Crystal record: Hf2TaSe6 (P-3m1)

Hf2TaSe6 was derived from Hf2VSe6 (P-3m1; itself made from HfSe2 by substitution) by replacing V by Ta.

How was it computed?
rev-vdW-DF2: plane-wave DFT (VASP), gave the structure

Computing times, on virtual CPUs of a shared server
Method | k-points | One run
rev-vdW-DF2 (VASP) | 11×11×2 | 2.6 min on 12 CPUs
MS2 (VASP) | 11×11×2 | 5.9 min on 4 CPUs
One run is the wall time to compute the 9-atom cell from scratch, at fixed geometry with those k-points, plus any analysis of its bands, orbitals and charges, which differs between methods.

The density of states is a broadened average over interpolated bands, and can be 20% or more from the value at the Fermi level itself.

Where are the atoms?
The crystal is trigonal (P-3m1). Its primitive cell in POSCAR format:
Hf2TaSe6
1.0
3.6491 0 0
-1.8245 3.1602 0
0 0 18.531
Ta Se Hf
1 6 2
Direct
0 0 0.5
0.6667 0.3333 0.0805
0.3333 0.6667 0.9195
0.6667 0.3333 0.4144
0.3333 0.6667 0.255
0.6667 0.3333 0.745
0.3333 0.6667 0.5856
0 0 0.8324
0 0 0.1676

What does the calculation predict?
Property | rev-vdW-DF2
Formation energy (eV/atom) | −1.140
Volume per atom (Å³) | 23.74
Density of states at E_F (states/eV per atom) | 0.30

It has no band gap in rev-vdW-DF2. Local-orbital vdW-DF in the program SIESTA disagrees on the volume per atom, giving 27.05 Å³.